Relaxed structures: SnSiO4

One point defect at a time was put into SnSiO4: O vacancy (4-fold site); Si vacancy; Si-on-Sn antisite. The perfect cell has 24 atoms. Its lattice was held, and the atoms relaxed.

A neutral Si-on-Sn antisite in SnSiO4 (Cmmm), 24-atom cell, relaxed in r2SCAN (VASP):
{"group": "Imm2", "cell": {"a": 6.254, "b": 11.801, "c": 6.427}, "sites": [["O", "2a", 0, 0, 0.1969], ["O", "2a", 0, 0, 0.8302], ["O", "2b", 0, 0.5, 0.1808], ["O", "2b", 0, 0.5, 0.8247], ["O", "4d", 0, 0.2545, 0.8272], ["O", "4d", 0, 0.2596, 0.1785], ["O", "8e", 0.199, 0.1089, 0.4986], ["O", "8e", 0.22, 0.3726, 0.5074], ["Si", "2a", 0, 0, 0.4699], ["Si", "4d", 0, 0.1235, 0.9969], ["Si", "4d", 0, 0.3802, 0.0034], ["Sn", "2b", 0, 0.5, 0.5023], ["Sn", "4d", 0, 0.2443, 0.5031]]}
